Relaxed structures: ScGaAl2O6

One point defect at a time was put into ScGaAl2O6: Ga vacancy; Al-on-Ga antisite. The perfect cell has 40 atoms. Its lattice was held, and the atoms relaxed.

A neutral Ga vacancy in ScGaAl2O6 (R3), 40-atom cell, spin-polarized, relaxed in PBEsol (VASP):
{"group": "R3", "cell": {"a": 9.916, "c": 13.51}, "sites": [["Al", "3a", 0, 0, 0.3413], ["Al", "3a", 0, 0, 0.647], ["Al", "9b", 0.0055, 0.5068, 0.6519], ["Al", "9b", 0.006, 0.5007, 0.3465], ["Ga", "9b", 0.0033, 0.502, 0.141], ["O", "9b", 0.0004, 0.8471, 0.7439], ["O", "9b", 0.0063, 0.347, 0.7481], ["O", "9b", 0.0079, 0.8087, 0.0765], ["O", "9b", 0.0192, 0.1778, 0.5864], ["O", "9b", 0.0262, 0.6809, 0.5833], ["O", "9b", 0.1551, 0.4774, 0.5903], ["O", "9b", 0.165, 0.0237, 0.2619], ["O", "9b", 0.1704, 0.6785, 0.0807], ["Sc", "3a", 0, 0, 0.8593], ["Sc", "9b", 0.0217, 0.509, 0.8604]]}

A neutral Al-on-Ga antisite in ScGaAl2O6 (R3), 40-atom cell, relaxed in PBEsol (VASP):
{"group": "R3", "cell": {"a": 9.916, "c": 13.51}, "sites": [["Al", "3a", 0, 0, 0.1443], ["Al", "3a", 0, 0, 0.3475], ["Al", "3a", 0, 0, 0.6521], ["Al", "9b", 0.1662, 0.3334, 0.9852], ["Al", "9b", 0.1673, 0.8319, 0.6819], ["Ga", "9b", 0.1665, 0.3334, 0.4738], ["O", "9b", 0.002, 0.3467, 0.7446], ["O", "9b", 0.0041, 0.8471, 0.7459], ["O", "9b", 0.0109, 0.8365, 0.0801], ["O", "9b", 0.0258, 0.1776, 0.5872], ["O", "9b", 0.0261, 0.6773, 0.5882], ["O", "9b", 0.1507, 0.4735, 0.5867], ["O", "9b", 0.1543, 0.0166, 0.2508], ["O", "9b", 0.1698, 0.6808, 0.0781], ["Sc", "3a", 0, 0, 0.8629], ["Sc", "9b", 0.0005, 0.5006, 0.8619]]}
